Relaxed structures: Nb2MoCo

Films of Nb2MoCo with (110) faces were cut to different thicknesses. Each has the bulk's composition, and bare surfaces. The in-plane lattice was held at the bulk's, and all atoms relaxed.

The (110) surface of Nb2MoCo (P4/mmm), 4.5 Å film, spin-polarized, relaxed in PBEsol (VASP):
8
Lattice="6.0429 0 0 0 4.4667 0 0 0 15.233" pbc="T T F"
Nb 1.519 2.233 6.545
Nb 4.524 2.233 6.545
Mo 0 0 6.604
Co 3.021 0 6.797
Co 3.021 2.233 8.436
Mo 0 2.233 8.629
Nb 1.519 0 8.688
Nb 4.524 0 8.688

The (110) surface of Nb2MoCo (P4/mmm), 6.7 Å film, spin-polarized, relaxed in PBEsol (VASP):
12
Lattice="6.0429 0 0 0 4.4667 0 0 0 17.4659" pbc="T T F"
Mo 0 0 6.538
Nb 1.524 2.233 6.526
Nb 4.519 2.233 6.526
Co 3.021 0 6.765
Nb 1.543 0 8.733
Nb 4.5 0 8.733
Mo 0 2.233 8.733
Co 3.021 2.233 8.733
Co 3.021 0 10.701
Mo 0 0 10.928
Nb 1.524 2.233 10.94
Nb 4.519 2.233 10.94

The (110) surface of Nb2MoCo (P4/mmm), 8.9 Å film, spin-polarized, relaxed in PBEsol (VASP):
16
Lattice="6.0429 0 0 0 4.4667 0 0 0 19.6989" pbc="T T F"
Mo 0 0 6.531
Nb 1.512 2.233 6.537
Nb 4.531 2.233 6.537
Co 3.021 0 6.784
Nb 1.546 0 8.71
Nb 4.497 0 8.71
Mo 0 2.233 8.715
Co 3.021 2.233 8.783
Co 3.021 0 10.916
Mo 0 0 10.984
Nb 1.546 2.233 10.989
Nb 4.497 2.233 10.989
Co 3.021 2.233 12.915
Nb 1.512 0 13.161
Nb 4.531 0 13.161
Mo 0 2.233 13.168
